Relaxed structures: InGaS2

In a sheet of InGaS2, one Ga atom in 9 was replaced by Cd, Hg or Pb. All runs used one cell of 36 atoms, in which the atoms and the in-plane lattice relaxed.

Cd substituting for Ga in a sheet of InGaS2, 1 in 9, spin-polarized, relaxed in r2SCAN:
36
Lattice="5.6457 9.7787 0 -11.2915 0 0 0 0 17.9646" pbc="T T F"
S -9.242 0.99 6.518
S -2.049 0.99 6.518
S -5.646 1.082 6.546
S 0 4.539 6.518
S -1.878 7.608 6.546
S 1.878 7.608 6.546
S -7.531 4.344 6.572
S -3.761 4.344 6.572
S -5.646 7.61 6.572
Cd 0 2.173 7.376
Ga -7.497 2.151 7.544
Ga -3.794 2.151 7.544
Ga -1.878 5.47 7.544
Ga 1.878 5.47 7.544
Ga -3.729 8.677 7.544
Ga 0 8.692 7.549
Ga 3.729 8.677 7.544
Ga -5.646 5.433 7.553
In -7.495 2.184 10.164
In -3.797 2.184 10.164
In -5.646 5.433 10.183
In -1.908 5.456 10.164
In 1.908 5.456 10.164
In -3.757 8.658 10.164
In 0 8.692 10.185
In 3.757 8.658 10.164
In 0 2.173 10.346
S -9.364 1.06 11.41
S -5.646 1.082 11.434
S -1.927 1.06 11.41
S -7.53 4.345 11.419
S -3.761 4.345 11.419
S 0 4.399 11.41
S -5.646 7.609 11.419
S -1.878 7.608 11.434
S 1.878 7.608 11.434

Cd substituting for Ga in a sheet of InGaS2, 1 in 9, spin-polarized, relaxed in PBEsol:
36
Lattice="5.5985 9.6969 0 -11.197 0 0 0 0 17.9646" pbc="T T F"
S -9.171 0.985 6.52
S -2.026 0.985 6.52
S -5.599 1.071 6.531
S 0 4.494 6.52
S -1.861 7.545 6.531
S 1.861 7.545 6.531
S -7.467 4.308 6.563
S -3.73 4.308 6.563
S -5.599 7.545 6.563
Cd 0 2.155 7.403
Ga -7.43 2.136 7.554
Ga -3.767 2.136 7.554
Ga -5.599 5.387 7.564
Ga -1.867 5.427 7.554
Ga 1.867 5.427 7.554
Ga -3.698 8.599 7.554
Ga 0 8.619 7.556
Ga 3.698 8.599 7.554
In -7.427 2.166 10.159
In -3.77 2.166 10.159
In -5.599 5.387 10.179
In -1.895 5.415 10.159
In 1.895 5.415 10.159
In -3.723 8.581 10.159
In 0 8.619 10.178
In 3.723 8.581 10.159
In 0 2.155 10.286
S -9.292 1.055 11.401
S -1.905 1.055 11.401
S -7.467 4.308 11.432
S -3.73 4.308 11.432
S 0 4.354 11.401
S -5.599 7.545 11.432
S -5.598 1.07 11.45
S -1.86 7.546 11.45
S 1.86 7.546 11.45

Pb substituting for Ga in a sheet of InGaS2, 1 in 9, spin-polarized, relaxed in r2SCAN:
36
Lattice="5.6559 9.7963 0 -11.3118 0 0 0 0 17.9646" pbc="T T F"
S -9.166 0.938 6.364
S -2.146 0.938 6.364
S 0 4.654 6.364
S -5.656 1.092 6.564
S -7.552 4.348 6.576
S -3.76 4.348 6.576
S -5.656 7.632 6.576
S -1.889 7.617 6.564
S 1.889 7.617 6.564
Ga -7.528 2.139 7.531
Ga -3.784 2.139 7.531
Pb 0 2.177 7.484
Ga -5.656 5.442 7.544
Ga -1.859 5.473 7.531
Ga 1.859 5.473 7.531
Ga -3.731 8.715 7.531
Ga 3.731 8.715 7.531
Ga 0 8.708 7.552
In -7.56 2.167 10.165
In -3.752 2.167 10.165
In -5.656 5.442 10.165
In -1.867 5.431 10.165
In 1.867 5.431 10.165
In -3.771 8.729 10.165
In 0 8.708 10.174
In 3.771 8.729 10.165
In 0 2.177 10.591
S -5.656 1.097 11.383
S -7.548 4.35 11.384
S -3.763 4.35 11.384
S -5.656 7.628 11.384
S -1.893 7.615 11.383
S 1.893 7.615 11.383
S -9.331 1.033 11.548
S -1.981 1.033 11.548
S 0 4.464 11.548

Pb substituting for Ga in a sheet of InGaS2, 1 in 9, spin-polarized, relaxed in PBEsol:
36
Lattice="5.6084 9.714 0 -11.2167 0 0 0 0 17.9646" pbc="T T F"
S -9.09 0.931 6.368
S -2.127 0.931 6.368
S 0 4.614 6.368
S -5.608 1.081 6.549
S -1.871 7.555 6.549
S 1.871 7.555 6.549
S -7.488 4.311 6.565
S -3.729 4.311 6.565
S -5.608 7.567 6.565
Ga -7.46 2.126 7.546
Ga -3.757 2.126 7.546
Pb 0 2.159 7.469
Ga -1.85 5.428 7.546
Ga 1.85 5.428 7.546
Ga -3.702 8.635 7.546
Ga 3.702 8.635 7.546
Ga -5.608 5.397 7.555
Ga 0 8.635 7.56
In -7.496 2.15 10.162
In -3.721 2.15 10.162
In -5.608 5.397 10.162
In -1.853 5.385 10.162
In 1.853 5.385 10.162
In 0 8.635 10.168
In -3.74 8.655 10.162
In 3.74 8.655 10.162
In 0 2.159 10.515
S -5.608 1.087 11.398
S -7.484 4.314 11.399
S -3.733 4.314 11.399
S -5.608 7.563 11.399
S -1.876 7.552 11.398
S 1.876 7.552 11.398
S -9.261 1.03 11.542
S -1.955 1.03 11.542
S 0 4.417 11.542
